Relaxed structures: Sn2PtSSe5

Hydrostatic pressure was applied to Sn2PtSSe5. The atoms and the lattice relaxed at each pressure.

Sn2PtSSe5 (P3m1), relaxed in rVV10 (our DFT code):
{"group": "P3m1", "cell": {"a": 3.859, "c": 17.115}, "sites": [["Pt", "1a", 0, 0, 0.672], ["S", "1b", "1/3", "2/3", 0.7394], ["Se", "1b", "1/3", "2/3", 0.0808], ["Se", "1b", "1/3", "2/3", 0.4409], ["Se", "1c", "2/3", "1/3", 0.2495], ["Se", "1c", "2/3", "1/3", 0.5976], ["Se", "1c", "2/3", "1/3", 0.8899], ["Sn", "1a", 0, 0, 0.3447], ["Sn", "1a", 0, 0, 0.985]]}

Sn2PtSSe5 (P3m1), relaxed in vdW-DF3-opt2 (Quantum ESPRESSO):
{"group": "P3m1", "cell": {"a": 3.798, "c": 16.965}, "sites": [["Pt", "1a", 0, 0, 0.6726], ["S", "1b", "1/3", "2/3", 0.7394], ["Se", "1b", "1/3", "2/3", 0.079], ["Se", "1b", "1/3", "2/3", 0.4421], ["Se", "1c", "2/3", "1/3", 0.2508], ["Se", "1c", "2/3", "1/3", 0.5986], ["Se", "1c", "2/3", "1/3", 0.8881], ["Sn", "1a", 0, 0, 0.346], ["Sn", "1a", 0, 0, 0.9833]]}

Sn2PtSSe5 (P3m1), relaxed in optB86b-vdW (VASP):
{"group": "P3m1", "cell": {"a": 3.793, "c": 17.102}, "sites": [["Pt", "1a", 0, 0, 0.6723], ["S", "1b", "1/3", "2/3", 0.7389], ["Se", "1b", "1/3", "2/3", 0.0789], ["Se", "1b", "1/3", "2/3", 0.4413], ["Se", "1c", "2/3", "1/3", 0.2513], ["Se", "1c", "2/3", "1/3", 0.5985], ["Se", "1c", "2/3", "1/3", 0.8893], ["Sn", "1a", 0, 0, 0.3458], ["Sn", "1a", 0, 0, 0.9838]]}

Sn2PtSSe5 (P3m1), relaxed in r2SCAN+rVV10+SOC (our DFT code):
{"group": "P3m1", "cell": {"a": 3.756, "c": 17.702}, "sites": [["Pt", "1a", 0, 0, 0.6723], ["S", "1b", "1/3", "2/3", 0.7372], ["Se", "1b", "1/3", "2/3", 0.0767], ["Se", "1b", "1/3", "2/3", 0.434], ["Se", "1c", "2/3", "1/3", 0.2532], ["Se", "1c", "2/3", "1/3", 0.6009], ["Se", "1c", "2/3", "1/3", 0.8961], ["Sn", "1a", 0, 0, 0.3434], ["Sn", "1a", 0, 0, 0.9861]]}

Sn2PtSSe5 (P3m1), relaxed in optB88-vdW (SIESTA):
{"group": "P3m1", "cell": {"a": 3.853, "c": 17.313}, "sites": [["Pt", "1a", 0, 0, 0.6742], ["S", "1b", "1/3", "2/3", 0.7405], ["Se", "1b", "1/3", "2/3", 0.0791], ["Se", "1b", "1/3", "2/3", 0.4397], ["Se", "1c", "2/3", "1/3", 0.2497], ["Se", "1c", "2/3", "1/3", 0.5988], ["Se", "1c", "2/3", "1/3", 0.8894], ["Sn", "1a", 0, 0, 0.3443], ["Sn", "1a", 0, 0, 0.9841]]}

Sn2PtSSe5 (P3m1), at 2 GPa, relaxed in r2SCAN+rVV10 (our DFT code):
{"group": "P3m1", "cell": {"a": 3.74, "c": 16.874}, "sites": [["Pt", "1a", 0, 0, 0.6723], ["S", "1b", "1/3", "2/3", 0.7401], ["Se", "1b", "1/3", "2/3", 0.0804], ["Se", "1b", "1/3", "2/3", 0.4388], ["Se", "1c", "2/3", "1/3", 0.2497], ["Se", "1c", "2/3", "1/3", 0.5977], ["Se", "1c", "2/3", "1/3", 0.8916], ["Sn", "1a", 0, 0, 0.3439], ["Sn", "1a", 0, 0, 0.9856]]}

Sn2PtSSe5 (P3m1), at 2 GPa, relaxed in rVV10 (our DFT code):
{"group": "P3m1", "cell": {"a": 3.839, "c": 16.508}, "sites": [["Pt", "1a", 0, 0, 0.6722], ["S", "1b", "1/3", "2/3", 0.7419], ["Se", "1b", "1/3", "2/3", 0.0845], ["Se", "1b", "1/3", "2/3", 0.4434], ["Se", "1c", "2/3", "1/3", 0.2458], ["Se", "1c", "2/3", "1/3", 0.5951], ["Se", "1c", "2/3", "1/3", 0.8875], ["Sn", "1a", 0, 0, 0.3441], ["Sn", "1a", 0, 0, 0.9855]]}

Sn2PtSSe5 (P3m1), at 2 GPa, relaxed in vdW-DF3-opt2 (Quantum ESPRESSO):
{"group": "P3m1", "cell": {"a": 3.783, "c": 16.29}, "sites": [["Pt", "1a", 0, 0, 0.6726], ["S", "1b", "1/3", "2/3", 0.7419], ["Se", "1b", "1/3", "2/3", 0.0834], ["Se", "1b", "1/3", "2/3", 0.4453], ["Se", "1c", "2/3", "1/3", 0.2466], ["Se", "1c", "2/3", "1/3", 0.5956], ["Se", "1c", "2/3", "1/3", 0.8853], ["Sn", "1a", 0, 0, 0.3454], ["Sn", "1a", 0, 0, 0.9839]]}

Sn2PtSSe5 (P3m1), at 2 GPa, relaxed in optB86b-vdW (VASP):
{"group": "P3m1", "cell": {"a": 3.778, "c": 16.398}, "sites": [["Pt", "1a", 0, 0, 0.6724], ["S", "1b", "1/3", "2/3", 0.7416], ["Se", "1b", "1/3", "2/3", 0.0832], ["Se", "1b", "1/3", "2/3", 0.4446], ["Se", "1c", "2/3", "1/3", 0.2471], ["Se", "1c", "2/3", "1/3", 0.5955], ["Se", "1c", "2/3", "1/3", 0.8862], ["Sn", "1a", 0, 0, 0.3453], ["Sn", "1a", 0, 0, 0.9842]]}

Sn2PtSSe5 (P3m1), at 2 GPa, relaxed in optB88-vdW (SIESTA):
{"group": "P3m1", "cell": {"a": 3.832, "c": 16.681}, "sites": [["Pt", "1a", 0, 0, 0.6741], ["S", "1b", "1/3", "2/3", 0.7428], ["Se", "1b", "1/3", "2/3", 0.0832], ["Se", "1b", "1/3", "2/3", 0.4424], ["Se", "1c", "2/3", "1/3", 0.2459], ["Se", "1c", "2/3", "1/3", 0.596], ["Se", "1c", "2/3", "1/3", 0.8871], ["Sn", "1a", 0, 0, 0.3437], ["Sn", "1a", 0, 0, 0.9848]]}

Sn2PtSSe5 (P3m1), at 4 GPa, relaxed in r2SCAN+rVV10 (our DFT code):
{"group": "P3m1", "cell": {"a": 3.725, "c": 16.386}, "sites": [["Pt", "1a", 0, 0, 0.6724], ["S", "1b", "1/3", "2/3", 0.742], ["Se", "1b", "1/3", "2/3", 0.0827], ["Se", "1b", "1/3", "2/3", 0.4415], ["Se", "1c", "2/3", "1/3", 0.2474], ["Se", "1c", "2/3", "1/3", 0.5956], ["Se", "1c", "2/3", "1/3", 0.8889], ["Sn", "1a", 0, 0, 0.3441], ["Sn", "1a", 0, 0, 0.9853]]}

Sn2PtSSe5 (P3m1), at 4 GPa, relaxed in rVV10 (our DFT code):
{"group": "P3m1", "cell": {"a": 3.821, "c": 16.11}, "sites": [["Pt", "1a", 0, 0, 0.6723], ["S", "1b", "1/3", "2/3", 0.7435], ["Se", "1b", "1/3", "2/3", 0.0868], ["Se", "1b", "1/3", "2/3", 0.4453], ["Se", "1c", "2/3", "1/3", 0.2435], ["Se", "1c", "2/3", "1/3", 0.5934], ["Se", "1c", "2/3", "1/3", 0.8857], ["Sn", "1a", 0, 0, 0.3439], ["Sn", "1a", 0, 0, 0.9856]]}

Sn2PtSSe5 (P3m1), at 4 GPa, relaxed in vdW-DF3-opt2 (Quantum ESPRESSO):
{"group": "P3m1", "cell": {"a": 3.768, "c": 15.866}, "sites": [["Pt", "1a", 0, 0, 0.6727], ["S", "1b", "1/3", "2/3", 0.7437], ["Se", "1b", "1/3", "2/3", 0.086], ["Se", "1b", "1/3", "2/3", 0.4472], ["Se", "1c", "2/3", "1/3", 0.2439], ["Se", "1c", "2/3", "1/3", 0.5938], ["Se", "1c", "2/3", "1/3", 0.8835], ["Sn", "1a", 0, 0, 0.3451], ["Sn", "1a", 0, 0, 0.9841]]}

Sn2PtSSe5 (P3m1), at 4 GPa, relaxed in optB86b-vdW (VASP):
{"group": "P3m1", "cell": {"a": 3.763, "c": 15.96}, "sites": [["Pt", "1a", 0, 0, 0.6726], ["S", "1b", "1/3", "2/3", 0.7434], ["Se", "1b", "1/3", "2/3", 0.0858], ["Se", "1b", "1/3", "2/3", 0.4467], ["Se", "1c", "2/3", "1/3", 0.2444], ["Se", "1c", "2/3", "1/3", 0.5936], ["Se", "1c", "2/3", "1/3", 0.8842], ["Sn", "1a", 0, 0, 0.3451], ["Sn", "1a", 0, 0, 0.9844]]}

Sn2PtSSe5 (P3m1), at 4 GPa, relaxed in optB88-vdW (SIESTA):
{"group": "P3m1", "cell": {"a": 3.813, "c": 16.257}, "sites": [["Pt", "1a", 0, 0, 0.6743], ["S", "1b", "1/3", "2/3", 0.7444], ["Se", "1b", "1/3", "2/3", 0.0854], ["Se", "1b", "1/3", "2/3", 0.4446], ["Se", "1c", "2/3", "1/3", 0.2436], ["Se", "1c", "2/3", "1/3", 0.5942], ["Se", "1c", "2/3", "1/3", 0.8851], ["Sn", "1a", 0, 0, 0.3437], ["Sn", "1a", 0, 0, 0.9848]]}

Sn2PtSSe5 (P3m1), at 6 GPa, relaxed in r2SCAN+rVV10 (our DFT code):
{"group": "P3m1", "cell": {"a": 3.712, "c": 16.0}, "sites": [["Pt", "1a", 0, 0, 0.6726], ["S", "1b", "1/3", "2/3", 0.7436], ["Se", "1b", "1/3", "2/3", 0.0844], ["Se", "1b", "1/3", "2/3", 0.4439], ["Se", "1c", "2/3", "1/3", 0.2456], ["Se", "1c", "2/3", "1/3", 0.5941], ["Se", "1c", "2/3", "1/3", 0.8865], ["Sn", "1a", 0, 0, 0.3444], ["Sn", "1a", 0, 0, 0.9849]]}

Sn2PtSSe5 (P3m1), at 6 GPa, relaxed in rVV10 (our DFT code):
{"group": "P3m1", "cell": {"a": 3.804, "c": 15.806}, "sites": [["Pt", "1a", 0, 0, 0.6725], ["S", "1b", "1/3", "2/3", 0.7449], ["Se", "1b", "1/3", "2/3", 0.0884], ["Se", "1b", "1/3", "2/3", 0.4466], ["Se", "1c", "2/3", "1/3", 0.2417], ["Se", "1c", "2/3", "1/3", 0.5921], ["Se", "1c", "2/3", "1/3", 0.8844], ["Sn", "1a", 0, 0, 0.3437], ["Sn", "1a", 0, 0, 0.9856]]}

Sn2PtSSe5 (P3m1), at 6 GPa, relaxed in vdW-DF3-opt2 (Quantum ESPRESSO):
{"group": "P3m1", "cell": {"a": 3.753, "c": 15.549}, "sites": [["Pt", "1a", 0, 0, 0.6729], ["S", "1b", "1/3", "2/3", 0.7452], ["Se", "1b", "1/3", "2/3", 0.0879], ["Se", "1b", "1/3", "2/3", 0.4485], ["Se", "1c", "2/3", "1/3", 0.2419], ["Se", "1c", "2/3", "1/3", 0.5924], ["Se", "1c", "2/3", "1/3", 0.8821], ["Sn", "1a", 0, 0, 0.3448], ["Sn", "1a", 0, 0, 0.9842]]}

Sn2PtSSe5 (P3m1), at 6 GPa, relaxed in optB86b-vdW (VASP):
{"group": "P3m1", "cell": {"a": 3.749, "c": 15.635}, "sites": [["Pt", "1a", 0, 0, 0.6728], ["S", "1b", "1/3", "2/3", 0.7449], ["Se", "1b", "1/3", "2/3", 0.0877], ["Se", "1b", "1/3", "2/3", 0.4482], ["Se", "1c", "2/3", "1/3", 0.2424], ["Se", "1c", "2/3", "1/3", 0.5923], ["Se", "1c", "2/3", "1/3", 0.8826], ["Sn", "1a", 0, 0, 0.3448], ["Sn", "1a", 0, 0, 0.9844]]}

Sn2PtSSe5 (P3m1), at 6 GPa, relaxed in r2SCAN+rVV10+SOC (our DFT code):
{"group": "P3m1", "cell": {"a": 3.71, "c": 16.029}, "sites": [["Pt", "1a", 0, 0, 0.6726], ["S", "1b", "1/3", "2/3", 0.7436], ["Se", "1b", "1/3", "2/3", 0.0844], ["Se", "1b", "1/3", "2/3", 0.4436], ["Se", "1c", "2/3", "1/3", 0.2455], ["Se", "1c", "2/3", "1/3", 0.5941], ["Se", "1c", "2/3", "1/3", 0.8869], ["Sn", "1a", 0, 0, 0.3442], ["Sn", "1a", 0, 0, 0.9851]]}

Sn2PtSSe5 (P3m1), at 6 GPa, relaxed in optB88-vdW (SIESTA):
{"group": "P3m1", "cell": {"a": 3.797, "c": 15.928}, "sites": [["Pt", "1a", 0, 0, 0.6744], ["S", "1b", "1/3", "2/3", 0.7457], ["Se", "1b", "1/3", "2/3", 0.0873], ["Se", "1b", "1/3", "2/3", 0.446], ["Se", "1c", "2/3", "1/3", 0.2417], ["Se", "1c", "2/3", "1/3", 0.5928], ["Se", "1c", "2/3", "1/3", 0.8838], ["Sn", "1a", 0, 0, 0.3434], ["Sn", "1a", 0, 0, 0.985]]}
